Ba3Zn4Ge2 (C2/m)

The starting structure is a calculated one from the Alexandria database (agm005596526).

r2SCAN: meta-GGA DFT (our DFT code), gave the structure
HSE06: hybrid DFT (our DFT code), at the r2SCAN geometry
PBEsol: plane-wave DFT (our DFT code), relaxed for itself
PET-MAD-S 1.6: machine-learned potential, relaxed for itself

Computing times, on virtual CPUs of a shared AMD EPYC server
Method | k-points | One run
r2SCAN (our DFT code) | 7×7×3 | 92 s on 1 CPU
r2SCAN (GPAW) | 7×7×3 | not given
PBEsol (our DFT code) | 7×7×3 | 64 s on 1 CPU
r2SCAN+SOC (our DFT code) | 7×7×3 | 2 min on 2 CPUs
HSE06 (our DFT code) | 7×7×3 | 70 s on 6 CPUs
HISS (our DFT code) | 7×7×3 | 66 s on 6 CPUs
PET-MAD-S 1.6 | n/a | under 1 s on 1 CPU
One run is the wall time to compute the 9-atom cell from scratch, at fixed geometry with those k-points, plus any analysis of its bands, orbitals and charges, which differs between methods.

HSE06 tends to make a metal's bands too wide and its moments too large, so a GGA is often nearer to measurement. The density of states is a broadened average over interpolated bands, and can be 20% or more from the value at the Fermi level itself.

The crystal is monoclinic (C2/m). Its primitive cell in JSON:
{"lattice_angstrom": [[6.2399, -2.2066, 0.0291], [6.2399, 2.2066, 0.0291], [-1.1333, 0.0, 9.0988]], "species": ["Zn", "Zn", "Zn", "Zn", "Ge", "Ge", "Ba", "Ba", "Ba"], "fractional": [[0.057, 0.057, 0.3851], [0.943, 0.943, 0.6149], [0.2775, 0.2775, 0.9375], [0.7225, 0.7225, 0.0625], [0.387, 0.387, 0.7211], [0.613, 0.613, 0.2789], [0.0, 0.0, 0.0], [0.3362, 0.3362, 0.3386], [0.6638, 0.6638, 0.6614]]}

Property | r2SCAN | HSE06 | PBEsol | PET-MAD-S 1.6
Formation energy (eV/atom) | −0.445 | n/a | −0.377 | −0.463
Volume per atom (Å³) | 27.86 | n/a | 26.74 | 27.77
Bulk modulus (GPa) | n/a | n/a | 42 | 38
Density of states at E_F (states/eV per atom) | 0.55 | 0.48 | 0.60 | n/a
Shear modulus (GPa) | n/a | n/a | 22 | 23
Debye temperature from elasticity (K) | n/a | n/a | 217 | 224

It has no band gap in r2SCAN. It has none in HSE06 or HISS either.

At 0 K, PBEsol finds no imaginary vibration at the zone centre.